Relaxed structures: SnSi3Ge4

In SnSi3Ge4, every Sn atom was replaced by C or Pb. Each began in the structure of SnSi3Ge4, and the atoms and the lattice relaxed within its symmetry.

SnSi3Ge4 (P3m1), relaxed in r2SCAN:
{"group": "P3m1", "cell": {"a": 4.013, "c": 13.248}, "sites": [["Ge", "1a", 0, 0, 0.0841], ["Ge", "1a", 0, 0, 0.4184], ["Ge", "1a", 0, 0, 0.6019], ["Ge", "1c", "2/3", "1/3", 0.6643], ["Si", "1a", 0, 0, 0.9022], ["Si", "1b", "1/3", "2/3", 0.1423], ["Si", "1c", "2/3", "1/3", 0.8477], ["Sn", "1b", "1/3", "2/3", 0.339]]}

SnSi3Ge4 (P3m1), relaxed in r2SCAN+SOC:
{"group": "P3m1", "cell": {"a": 4.013, "c": 13.245}, "sites": [["Ge", "1a", 0, 0, 0.0842], ["Ge", "1a", 0, 0, 0.4184], ["Ge", "1a", 0, 0, 0.6019], ["Ge", "1c", "2/3", "1/3", 0.6642], ["Si", "1a", 0, 0, 0.9023], ["Si", "1b", "1/3", "2/3", 0.1424], ["Si", "1c", "2/3", "1/3", 0.8477], ["Sn", "1b", "1/3", "2/3", 0.339]]}

CSi3Ge4 (P3m1), relaxed in r2SCAN:
{"group": "P3m1", "cell": {"a": 3.759, "c": 12.407}, "sites": [["C", "1b", "1/3", "2/3", 0.3342], ["Ge", "1a", 0, 0, 0.1062], ["Ge", "1a", 0, 0, 0.3828], ["Ge", "1a", 0, 0, 0.5796], ["Ge", "1c", "2/3", "1/3", 0.6548], ["Si", "1a", 0, 0, 0.9142], ["Si", "1b", "1/3", "2/3", 0.1797], ["Si", "1c", "2/3", "1/3", 0.8484]]}

CSi3Ge4 (P3m1), relaxed in PBEsol:
{"group": "P3m1", "cell": {"a": 3.748, "c": 12.411}, "sites": [["C", "1b", "1/3", "2/3", 0.335], ["Ge", "1a", 0, 0, 0.1063], ["Ge", "1a", 0, 0, 0.3811], ["Ge", "1a", 0, 0, 0.5781], ["Ge", "1c", "2/3", "1/3", 0.6553], ["Si", "1a", 0, 0, 0.9147], ["Si", "1b", "1/3", "2/3", 0.1809], ["Si", "1c", "2/3", "1/3", 0.8484]]}

CSi3Ge4 (P3m1), relaxed in r2SCAN+SOC:
{"group": "P3m1", "cell": {"a": 3.759, "c": 12.407}, "sites": [["C", "1b", "1/3", "2/3", 0.3342], ["Ge", "1a", 0, 0, 0.1062], ["Ge", "1a", 0, 0, 0.3828], ["Ge", "1a", 0, 0, 0.5795], ["Ge", "1c", "2/3", "1/3", 0.6549], ["Si", "1a", 0, 0, 0.9142], ["Si", "1b", "1/3", "2/3", 0.1797], ["Si", "1c", "2/3", "1/3", 0.8484]]}

PbSi3Ge4 (P3m1), relaxed in r2SCAN:
{"group": "P3m1", "cell": {"a": 4.028, "c": 13.428}, "sites": [["Ge", "1a", 0, 0, 0.0805], ["Ge", "1a", 0, 0, 0.4249], ["Ge", "1a", 0, 0, 0.6059], ["Ge", "1c", "2/3", "1/3", 0.6673], ["Pb", "1b", "1/3", "2/3", 0.3356], ["Si", "1a", 0, 0, 0.9009], ["Si", "1b", "1/3", "2/3", 0.1365], ["Si", "1c", "2/3", "1/3", 0.8484]]}

PbSi3Ge4 (P3m1), relaxed in PBEsol:
{"group": "P3m1", "cell": {"a": 4.019, "c": 13.409}, "sites": [["Ge", "1a", 0, 0, 0.0801], ["Ge", "1a", 0, 0, 0.4253], ["Ge", "1a", 0, 0, 0.6066], ["Ge", "1c", "2/3", "1/3", 0.668], ["Pb", "1b", "1/3", "2/3", 0.3346], ["Si", "1a", 0, 0, 0.9005], ["Si", "1b", "1/3", "2/3", 0.1358], ["Si", "1c", "2/3", "1/3", 0.8491]]}

PbSi3Ge4 (P3m1), relaxed in r2SCAN+SOC:
{"group": "P3m1", "cell": {"a": 4.027, "c": 13.405}, "sites": [["Ge", "1a", 0, 0, 0.081], ["Ge", "1a", 0, 0, 0.4242], ["Ge", "1a", 0, 0, 0.6056], ["Ge", "1c", "2/3", "1/3", 0.667], ["Pb", "1b", "1/3", "2/3", 0.3357], ["Si", "1a", 0, 0, 0.901], ["Si", "1b", "1/3", "2/3", 0.1371], ["Si", "1c", "2/3", "1/3", 0.8485]]}
